Crystal record: AgCu2Al2 (P4/mbm)

The starting structure is a calculated one from the Alexandria database (agm002953399).

Method
We optimised the atoms and lattice with plane-wave r2SCAN in our DFT code, keeping the symmetry. For comparison we relaxed it with PBEsol (our DFT code) and the machine-learned potential PET-MAD-S 1.6.

Computing times, on virtual CPUs of a shared AMD EPYC server
Method | k-points | One run
r2SCAN (our DFT code) | 5×5×12 | 44 s on 1 CPU
r2SCAN (VASP) | 5×5×12 | not given
PBEsol (our DFT code) | 5×5×12 | 31 s on 1 CPU
OFR2 (VASP) | 5×5×12 | not given
r2SCAN (our DFT code, second run) | 5×5×12 | 27 s on 1 CPU
HSE06 (our DFT code) | 5×5×11 | 97 s on 6 CPUs
PET-MAD-S 1.6 | n/a | under 1 s on 1 CPU
One run is the wall time to compute the 10-atom cell from scratch, at fixed geometry with those k-points, plus any analysis of its bands, orbitals and charges, which differs between methods.

The density of states is a broadened average over interpolated bands, and can be 20% or more from the value at the Fermi level itself.

Structure
The crystal is tetragonal (P4/mbm). Its primitive cell in extended XYZ format, in Å:
10
Lattice="7.1458 0 0 0 7.1458 0 0 0 2.7703" pbc="T T T"
Al 2.346 5.919 1.385
Al 4.799 1.227 1.385
Al 1.227 2.346 1.385
Al 5.919 4.799 1.385
Cu 0.887 4.46 0
Cu 6.259 2.686 0
Cu 2.686 0.887 0
Cu 4.46 6.259 0
Ag 0 0 0
Ag 3.573 3.573 0

Properties
Formation energy (eV/atom): r2SCAN gives −0.095, PBEsol gives −0.113, PET-MAD-S 1.6 gives −0.088
Volume per atom (Å³): r2SCAN gives 14.15, PBEsol gives 13.98, PET-MAD-S 1.6 gives 14.17
Bulk modulus (GPa): PET-MAD-S 1.6 gives 106
Density of states at E_F (states/eV per atom): r2SCAN gives 0.24, PBEsol gives 0.26
Highest phonon at Γ (cm⁻¹): PBEsol gives 342, PET-MAD-S 1.6 gives 345

It has no band gap in r2SCAN. It has none in HSE06 either. The force field EAM disagrees on the volume per atom, giving 15.54 Å³.

Stability
At 0 K, PBEsol finds almost no stiffness against one strain.